CaTlInPbCl6 (R3)

This crystal was built from CaIn2PbBr6 (R3) by replacing 50% of the In by Tl in an ordered pattern, then replacing Br by Cl.

The geometry is from HSE06 (VASP, 450 eV cutoff) under symmetry constraints. Single-point runs followed with SCAN (VASP). Values from r2SCAN (VASP) and the machine-learned potential PET-OMat-S follow a separate relaxation.

Computing times, on virtual CPUs of a shared AMD EPYC server
Method | k-points | One run
HSE06 (VASP) | 2×2×2 | 5 min on 4 CPUs
r2SCAN (VASP) | 4×4×4 | 3.5 min on 1 CPU
SCAN (VASP) | 4×4×4 | 7.7 min on 1 CPU
TASK (VASP) | 4×4×4 | 18 min on 1 CPU
PET-OMat-S | n/a | under 1 s on 1 CPU
One run is the wall time to compute the 10-atom cell from scratch, at fixed geometry with those k-points, plus any analysis of its bands, orbitals and charges, which differs between methods. Semilocal runs correct the energies, forces and stresses of HSE06 (VASP) for a coarse k-mesh, and a single run's time leaves them out.

Spin-orbit coupling is left out of the properties listed below, though the crystal holds Pb and Tl. The HSE06 k-mesh is coarse, which can put its gap about 0.05 eV off.

data_CaTlInPbCl6
_symmetry_space_group_name_H-M 'R3'
_symmetry_Int_Tables_number 146
_cell_length_a 7.673
_cell_length_b 7.673
_cell_length_c 19.269
_cell_angle_alpha 90
_cell_angle_beta 90
_cell_angle_gamma 120
loop_
_atom_site_label
_atom_site_fract_x
_atom_site_fract_y
_atom_site_fract_z
Ca1 0 0 0.9984
Cl1 0.0089 0.59 0.2599
Cl2 0.0652 0.3083 0.0882
Tl1 0 0 0.2164
In1 0 0 0.7126
Pb1 0 0 0.4964

Ca has 6 Cl at 2.74 to 2.77 Å; Tl has 6 Cl at 3.28 to 3.29 Å; In has 6 Cl at 3.22 to 3.26 Å.

Property | HSE06 | r2SCAN | PET-OMat-S | SCAN
Band gap (eV) | 4.47 | 3.82 | n/a | 3.92
Formation energy (eV/atom) | −1.508 | −1.639 | −1.613 | n/a
Volume per atom (Å³) | 32.75 | 31.91 | 33.10 | n/a
Bulk modulus (GPa) | n/a | n/a | 21 | n/a
Harmonic-mean electron mass (m_e) | n/a | 1.209 | n/a | 1.220

In HSE06 the gap is direct; the valence edge is mainly Cl p and In s; the conduction edge is mainly Pb p and Tl p. The hybrid ωB97X in the program VASP has no result, as it failed a test of convergence.

At 0 K, PET-OMat-S finds no imaginary vibration in a supercell of 80 atoms.